Cd2Sn2AsP3 (Pc)

This crystal was modelled from CdSnAs2 (I-42d) by replacing 75% of the As by P in an ordered pattern, then rearranging the Cd and Sn atoms into a pattern of space group Pc.

Method
r2SCAN: meta-GGA DFT (our DFT code), gave the structure
HSE03: hybrid DFT (our DFT code), at the r2SCAN geometry
PBE: plane-wave DFT (our DFT code), relaxed for itself

Computing times, on virtual CPUs of a shared Intel Xeon (Granite Rapids) server
Method | k-points | One run
r2SCAN (our DFT code) | 4×4×3 | 1.9 min on 4 CPUs
r2SCAN (VASP) | 4×4×3 | not given
PBE (our DFT code) | 4×4×3 | 3 min on 2 CPUs
r2SCAN+D3(BJ) (our DFT code) | 4×4×3 | 4 min on 2 CPUs
HSE03 (our DFT code) | 2×2×2 | 17 min on 2 CPUs
One run is the wall time to compute the 16-atom cell from scratch, at fixed geometry with those k-points, plus any analysis of its bands, orbitals and charges, which differs between methods.

The formation energy's elemental references include orthorhombic P.

Properties
Band gap (eV): r2SCAN gives 0.06, HSE03 gives 0.28, PBE gives 0.00
Formation energy (eV/atom): r2SCAN gives −0.152, PBE gives −0.098
Volume per atom (Å³): r2SCAN gives 26.32, PBE gives 27.10

The r2SCAN gap is so narrow that the bands may be crossed or inverted.

Stability
At 0 K, the machine-learned potential PET-OMAD-S finds no imaginary vibration at the zone centre. In r2SCAN another ordering, of space group P1, lies 30 meV/atom lower.

Structure
The crystal is monoclinic (Pc). Its primitive cell in POSCAR format:
Cd2Sn2AsP3
1.0
-2.9824 -2.9935 5.8865
2.9922 2.9811 5.9079
-5.9762 5.9762 0.0113
P As Cd Sn
6 2 4 4
Direct
0.1307 0.6276 0.9932
0.6213 0.1211 0.4842
0.6312 0.6202 0.7446
0.1312 0.1202 0.2428
0.6307 0.1276 0.9942
0.1213 0.6211 0.5032
0.6273 0.624 0.2498
0.1273 0.124 0.7375
0.4882 0.487 0.5043
0.015 0.4942 0.2513
0.515 0.9942 0.736
0.9882 0.987 0.483
0.0103 0.0065 0.9957
0.9999 0.5032 0.7434
0.4999 0.0032 0.2439
0.5103 0.5065 0.9917